Tetragonal HfZrAu2 from first principles

HfZrAu2 was built from HfZrAg2 (P4mm) by replacing Ag by Au.

The geometry is from r2SCAN (our DFT code, 500 eV cutoff) under symmetry constraints. Values from the hybrid HSE06 (our DFT code) follow a separate relaxation.

Computing times, on virtual CPUs of a shared AMD EPYC server
Method | k-points | One run
r2SCAN (our DFT code) | 11×11×6 | 58 s on 1 CPU
LAK (VASP) | 11×11×6 | not given
HSE06 (our DFT code) | 9×9×5 | 54 s on 4 CPUs
One run is the wall time to compute the 4-atom cell from scratch, at fixed geometry with those k-points, plus any analysis of its bands, orbitals and charges, which differs between methods.

The plasma energy is the unscreened one, from the bands' slopes on the Fermi surface, which was sampled on a fine grid of its own, and not on the k-mesh. It is not the plasmon's energy, which is shifted by transitions between bands. Among metals that have been measured, Drude fits to optical data mostly come within 10% of such values for simple and noble metals. They are up to about 40% lower for transition metals and their compounds, and lower still for strongly correlated ones. The mean over directions is a root mean square. Spin-orbit coupling can matter with Au and Hf: in tests on metals with 5d elements, it lowered the plasma energy by 5% typically and 17% at most. The resistivity is only the part that phonons cause in a perfect, ordered crystal, by the Boltzmann equation with harmonic phonons and no thermal expansion. In tests, half of 74 compounds measured 1.1 to 2 times r2SCAN's value, or 1.2 to 2.1 times PBEsol's, in part from their defects. A quarter measured more, carbides often several times as much, and a few about a third less than was computed. Spin-orbit coupling is left out, and can matter with Au or Hf: in tests with Ta, W, Re, Ir and Pt, leaving it out put the resistivity 4 to 36% low. The mean over directions is the inverse of the mean conductivity, and is near a polycrystal's value. HSE06 tends to make a metal's bands too wide and its moments too large, so a GGA is often nearer to measurement.

Property | Method and value
Formation energy (eV/atom) | r2SCAN gives −0.596, HSE06 gives −0.574
Volume per atom (Å³) | r2SCAN gives 19.60, HSE06 gives 19.61
Resistivity from phonons at 300 K (mean over directions), in μΩ cm | r2SCAN gives 16.9
Drude plasma energy (mean over directions), in eV | r2SCAN gives 4.36

It has no band gap in r2SCAN. It has none in HSE06 either.

At 0 K, r2SCAN finds no imaginary vibration in a supercell of 128 atoms.

Tetragonal, P4mm (No. 99), with a = 3.518 Å, c = 6.336 Å
Zr 1b (1/2, 1/2, 0.292)
Au 1a (0, 0, 0.518), 1b (1/2, 1/2, 0.773)
Hf 1a (0, 0, 0.992)